Relaxed structures: NbCo2Al

In NbCo2Al, every Nb atom was replaced by Ti or Ta. Each began in the structure of NbCo2Al, and the atoms and the lattice relaxed within its symmetry.

TiCo2Al (P4/mmm), spin-polarized, relaxed in PBE (VASP):
{"group": "P4/mmm", "cell": {"a": 2.939, "c": 5.784}, "sites": [["Al", "1b", 0, 0, 0.5], ["Co", "2h", 0.5, 0.5, 0.249], ["Ti", "1a", 0, 0, 0]]}
